Computed properties of RhSnTe (P21/c)

The starting structure is a calculated one from the Open Quantum Materials Database.

How was it computed?
Structure relaxed by r2SCAN in our DFT code. Also run on that structure: the hybrid HSE06 (our DFT code) and the hybrid HISS+SOC (our DFT code). Relaxed separately: PBEsol (our DFT code).

Computing times, on virtual CPUs of a shared AMD EPYC server
Method | k-points | One run
r2SCAN (our DFT code) | 5×4×5 | 2.1 min on 1 CPU
r2SCAN (VASP) | 5×4×5 | not given
PBEsol (our DFT code) | 5×4×5 | 1.7 min on 1 CPU
r2SCAN+rVV10 (our DFT code) | 5×4×5 | 69 s on 1 CPU
HSE06 (our DFT code) | 3×3×3 | 73 s on 2 CPUs
HISS+SOC (our DFT code) | 3×3×3 | 3.4 min on 8 CPUs
One run is the wall time to compute the 12-atom cell from scratch, at fixed geometry with those k-points, plus any analysis of its bands, orbitals and charges, which differs between methods. Semilocal runs correct the energies, forces and stresses of HSE06 (our DFT code) and HISS+SOC (our DFT code) for a coarse k-mesh, and a single run's time leaves them out.

HISS is a doubly range-separated hybrid on PBE, with exact exchange only at middle range. The HSE06 k-mesh is coarse, which can put its gap about 0.1 eV off.

Where are the atoms?
The crystal is monoclinic (P21/c). Its primitive cell in POSCAR format:
RhSnTe
1.0
6.7268 0 0.0085
0 6.6388 0
-3.0975 0 6.0719
Rh Sn Te
4 4 4
Direct
0.2338 0.5024 0.7161
0.7662 0.4976 0.2839
0.7662 0.0024 0.7839
0.2338 0.9976 0.2161
0.1506 0.1514 0.8343
0.8494 0.8486 0.1657
0.8494 0.6514 0.6657
0.1506 0.3486 0.3343
0.3443 0.6282 0.1317
0.6557 0.3718 0.8683
0.6557 0.1282 0.3683
0.3443 0.8718 0.6317

What does the calculation predict?
Property | Method and value
Band gap (eV) | r2SCAN gives 0.25, HSE06 gives 0.52, PBEsol gives 0.07, HISS+SOC gives 0.69
Formation energy (eV/atom) | r2SCAN gives −0.529, PBEsol gives −0.524
Volume per atom (Å³) | r2SCAN gives 22.61, PBEsol gives 22.01
Bulk modulus (GPa) | PBEsol gives 108
Harmonic-mean electron mass (m_e) | HSE06 gives 0.337
Harmonic-mean hole mass (m_e) | HSE06 gives 0.23
Shear modulus (GPa) | PBEsol gives 58
Debye temperature from elasticity (K) | PBEsol gives 303
Highest TO phonon at Γ (cm⁻¹) | PBEsol gives 233

What is known of its stability?
At 0 K, PBEsol finds no imaginary vibration at the zone centre.